Relaxed structures: GaAl2PAs2

One point defect at a time was put into GaAl2PAs2: Al vacancy (next to 2 As and 2 P); P-on-Ga antisite; Cu interstitial. The perfect cell has 36 atoms. Its lattice was held, and the atoms relaxed.

A neutral Al vacancy (next to 2 As and 2 P) in GaAl2PAs2 (Cm), 36-atom cell, spin-polarized, relaxed in r2SCAN:
35
Lattice="-4.1846 -5.9499 -5.0696 4.1846 -5.9499 5.0696 -4.7747 0 10.1328" pbc="T T T"
Ga -4.142 -5.947 -4.972
P -3.003 -5.96 -2.932
Al -3.555 -7.923 -1.763
Ga -6.516 -5.931 0.022
Ga 0.004 -3.967 0.03
Ga 0.043 -7.936 0.097
As -2.398 -7.945 0.408
As -2.427 -3.967 0.41
Al -2.989 -9.916 1.728
Al -3.062 -5.964 1.67
P 1.182 -7.923 2.138
P -5.392 -5.958 2.113
P 1.181 -3.967 2.1
Al 0.629 -5.96 3.306
As -1.658 -9.916 3.807
As -1.783 -5.94 3.788
As -1.783 -1.993 3.788
Ga -2.331 -7.952 5.091
Ga -2.356 -3.967 5.116
As -4.782 -7.936 5.479
As 1.787 -5.938 5.477
As -4.786 -3.967 5.482
Al 1.122 -7.919 6.74
Al -5.469 -5.936 6.775
P -1.208 -7.925 7.182
P -1.175 -3.967 7.185
Al -1.771 -9.916 8.387
Al -1.765 -5.944 8.391
Al -1.765 -1.99 8.391
As -4.178 -9.916 8.88
As -4.175 -5.95 8.863
As -4.175 -1.983 8.863
As -0.597 -5.947 10.549
Al -1.284 -7.947 11.844
Al -1.249 -3.967 11.835

A neutral Al vacancy (next to 2 As and 2 P) in GaAl2PAs2 (Cm), 36-atom cell, spin-polarized, relaxed in PBEsol (doubtful):
35
Lattice="-4.18 -5.9445 -5.0628 4.18 -5.9445 5.0628 -4.7678 0 10.118" pbc="T T T"
Ga -4.127 -5.94 -4.935
P -3.021 -5.893 -2.866
Al -3.538 -7.912 -1.77
Ga -6.494 -5.932 0.013
Ga -0.062 -3.963 0.035
Ga 0.053 -7.93 0.128
As -2.534 -3.963 0.209
As -2.388 -7.929 0.415
Al -3.049 -5.906 1.633
Al -2.966 -9.908 1.737
P -5.38 -5.952 2.105
P 1.163 -3.963 2.082
P 1.159 -7.978 2.197
Al 0.642 -5.959 3.293
As -1.575 -9.908 3.803
As -1.778 -5.926 3.768
As -1.778 -2 3.768
Ga -2.314 -7.939 5.076
Ga -2.344 -3.963 5.114
As -4.764 -7.928 5.475
As 1.792 -5.941 5.478
As -4.776 -3.963 5.485
Al 1.131 -7.965 6.696
Al -5.479 -5.933 6.784
P -1.2 -7.918 7.168
P -1.161 -3.963 7.181
Al -1.77 -9.908 8.376
Al -1.757 -5.938 8.382
Al -1.757 -1.988 8.382
As -4.177 -9.908 8.882
As -4.168 -5.944 8.868
As -4.168 -1.982 8.868
As -0.584 -5.943 10.538
Al -1.299 -7.937 11.847
Al -1.255 -3.963 11.822

A neutral P-on-Ga antisite in GaAl2PAs2 (Cm), 36-atom cell, relaxed in r2SCAN:
36
Lattice="-4.1846 -5.9499 -5.0696 4.1846 -5.9499 5.0696 -4.7747 0 10.1328" pbc="T T T"
P -4.164 -5.95 -4.996
P -2.92 -5.95 -2.911
Al -3.548 -7.932 -1.749
Al -3.548 -3.968 -1.749
Ga -6.533 -5.95 0.036
Ga 0.024 -7.935 0.058
Ga 0.024 -3.965 0.058
As -2.4 -7.938 0.417
As -2.4 -3.962 0.417
Al -3.053 -5.95 1.684
P 1.191 -7.932 2.116
P -5.383 -5.95 2.104
P 1.191 -3.967 2.116
Al -5.931 -7.922 3.325
Al 0.588 -5.95 3.306
Al -5.931 -3.978 3.325
As -1.772 -9.92 3.791
As -1.809 -5.95 3.792
As -1.772 -1.98 3.791
Ga -2.348 -7.941 5.113
Ga -2.348 -3.959 5.113
As -4.775 -7.938 5.488
As 1.657 -5.95 5.481
As -4.775 -3.962 5.488
Al 1.126 -7.937 6.768
Al -5.389 -5.95 6.769
Al 1.126 -3.963 6.768
P -1.204 -7.942 7.191
P -1.204 -3.958 7.191
Al -1.75 -5.95 8.391
As -4.153 -9.905 8.847
As -4.153 -1.994 8.847
As -4.149 -5.95 8.881
As -0.587 -5.95 10.545
Al -1.25 -7.921 11.819
Al -1.25 -3.979 11.819

A neutral P-on-Ga antisite in GaAl2PAs2 (Cm), 36-atom cell, relaxed in PBEsol:
36
Lattice="-4.18 -5.9445 -5.0628 4.18 -5.9445 5.0628 -4.7678 0 10.118" pbc="T T T"
P -4.161 -5.945 -4.992
P -2.939 -5.945 -2.936
Al -3.547 -7.924 -1.755
Al -3.547 -3.965 -1.755
Ga -6.523 -5.945 0.036
Ga 0.026 -7.925 0.059
Ga 0.026 -3.964 0.059
As -2.396 -7.927 0.411
As -2.396 -3.962 0.411
Al -3.051 -5.945 1.683
P 1.189 -7.924 2.113
P -5.379 -5.945 2.099
P 1.189 -3.966 2.113
Al -5.921 -7.915 3.32
Al 0.595 -5.945 3.305
Al -5.921 -3.974 3.32
As -1.771 -9.909 3.789
As -1.803 -5.945 3.792
As -1.771 -1.98 3.789
Ga -2.341 -7.933 5.11
Ga -2.341 -3.956 5.11
As -4.764 -7.933 5.482
As 1.684 -5.945 5.479
As -4.764 -3.956 5.482
Al 1.124 -7.934 6.759
Al -5.392 -5.945 6.752
Al 1.124 -3.955 6.759
P -1.203 -7.934 7.18
P -1.203 -3.955 7.18
Al -1.749 -5.945 8.376
As -4.147 -9.898 8.846
As -4.147 -1.991 8.846
As -4.151 -5.945 8.865
As -0.583 -5.945 10.529
Al -1.248 -7.913 11.808
Al -1.248 -3.977 11.808

A neutral Cu interstitial in GaAl2PAs2 (Cm), 36-atom cell, relaxed in r2SCAN:
37
Lattice="-4.1846 -5.9499 -5.0696 4.1846 -5.9499 5.0696 -4.7747 0 10.1328" pbc="T T T"
P -3.004 -5.954 -2.996
As -2.453 -7.933 0.348
As -2.429 -3.999 0.387
Al -3.098 -6.002 1.68
P 1.136 -7.933 2.009
P -5.421 -5.946 2.061
P 1.181 -3.962 2.074
Al 0.579 -9.931 3.252
Al 0.579 -5.935 3.252
Al 0.588 -1.983 3.263
As -1.811 -9.913 3.754
As -1.811 -5.953 3.754
As -1.807 -1.983 3.753
Cu 2.249 -7.933 4.06
Ga -2.381 -7.933 5.074
Ga -8.927 -5.916 5.079
Ga -2.389 -3.966 5.063
As -4.808 -7.933 5.427
As -4.813 -3.969 5.425
As 1.756 -5.917 5.457
Al 1.107 -7.933 6.742
Al -5.452 -5.95 6.698
Al 1.087 -3.915 6.75
P -1.219 -7.933 7.136
P -1.237 -3.971 7.13
Al -1.782 -9.91 8.338
Al -1.782 -5.957 8.338
Al -1.739 -1.983 8.33
As -4.189 -9.921 8.79
As -4.189 -5.945 8.79
As -4.176 -1.983 8.824
Ga -4.824 -7.933 10.049
Ga 1.795 -5.951 10.132
Ga -4.743 -4 10.149
As -0.628 -5.948 10.495
Al -1.274 -7.933 11.751
Al -1.267 -3.967 11.767

A neutral Cu interstitial in GaAl2PAs2 (Cm), 36-atom cell, relaxed in PBEsol:
37
Lattice="-4.18 -5.9445 -5.0628 4.18 -5.9445 5.0628 -4.7678 0 10.118" pbc="T T T"
P -3.002 -5.949 -2.994
As -2.445 -7.926 0.345
As -2.422 -4.004 0.386
Al -3.101 -6.004 1.683
P 1.131 -7.926 2.005
P -5.422 -5.939 2.055
P 1.178 -3.959 2.069
Al 0.583 -9.92 3.247
Al 0.583 -5.932 3.247
Al 0.588 -1.982 3.253
As -1.805 -1.982 3.745
As -1.808 -9.904 3.753
As -1.808 -5.948 3.753
Cu 2.243 -7.926 4.067
Ga -2.376 -7.926 5.068
Ga -8.918 -5.913 5.072
Ga -2.385 -3.961 5.053
As -4.798 -7.926 5.417
As 1.758 -5.903 5.449
As -4.803 -3.965 5.418
Al 1.109 -7.926 6.721
Al -5.447 -5.945 6.688
Al 1.079 -3.904 6.746
P -1.215 -7.926 7.121
P -1.242 -3.969 7.118
Al -1.776 -9.899 8.324
Al -1.776 -5.954 8.324
Al -1.734 -1.982 8.314
As -4.182 -9.913 8.779
As -4.182 -5.939 8.779
As -4.172 -1.982 8.815
Ga -4.813 -7.926 10.034
Ga 1.795 -5.946 10.116
Ga -4.738 -3.994 10.134
As -0.623 -5.943 10.481
Al -1.276 -7.926 11.739
Al -1.267 -3.962 11.751
